Relaxed structures: LaAs

Films of LaAs with (110) faces were cut to different thicknesses. Each has the bulk's composition, and bare surfaces. The in-plane lattice was held at the bulk's, and all atoms relaxed.

The (110) surface of LaAs (Fm-3m), 6.6 Å film, relaxed in PBE:
6
Lattice="4.3802 0 0 0 6.1945 0 0 0 17.3802" pbc="T T F"
As 2.19 0 6.526
La 2.19 3.097 6.642
La 0 0 8.69
As 0 3.097 8.69
La 2.19 3.097 10.738
As 2.19 0 10.855

The (110) surface of LaAs (Fm-3m), 11.0 Å film, relaxed in PBE:
10
Lattice="4.3802 0 0 0 6.1945 0 0 0 21.7605" pbc="T T F"
As 2.19 0 6.548
La 2.19 3.097 6.661
La 0 0 8.647
As 0 3.097 8.65
As 2.19 0 10.88
La 2.19 3.097 10.88
La 0 0 13.113
As 0 3.097 13.11
La 2.19 3.097 15.099
As 2.19 0 15.213

The (110) surface of LaAs (Fm-3m), 15.3 Å film, relaxed in PBE:
14
Lattice="4.3802 0 0 0 6.1945 0 0 0 26.1407" pbc="T T F"
As 2.19 0 6.554
La 2.19 3.097 6.662
La 0 0 8.64
As 0 3.097 8.639
As 2.19 0 10.891
La 2.19 3.097 10.913
La 0 0 13.07
As 0 3.097 13.07
La 2.19 3.097 15.228
As 2.19 0 15.25
La 0 0 17.501
As 0 3.097 17.502
La 2.19 3.097 19.478
As 2.19 0 19.587

The (110) surface of LaAs (Fm-3m), 19.7 Å film, relaxed in PBE:
18
Lattice="4.3802 0 0 0 6.1945 0 0 0 30.5209" pbc="T T F"
As 2.19 0 6.553
La 2.19 3.097 6.664
La 0 0 8.641
As 0 3.097 8.636
As 2.19 0 10.892
La 2.19 3.097 10.924
La 0 0 13.067
As 0 3.097 13.06
As 2.19 0 15.26
La 2.19 3.097 15.26
La 0 0 17.454
As 0 3.097 17.461
As 2.19 0 19.629
La 2.19 3.097 19.597
La 0 0 21.88
As 0 3.097 21.885
La 2.19 3.097 23.857
As 2.19 0 23.967
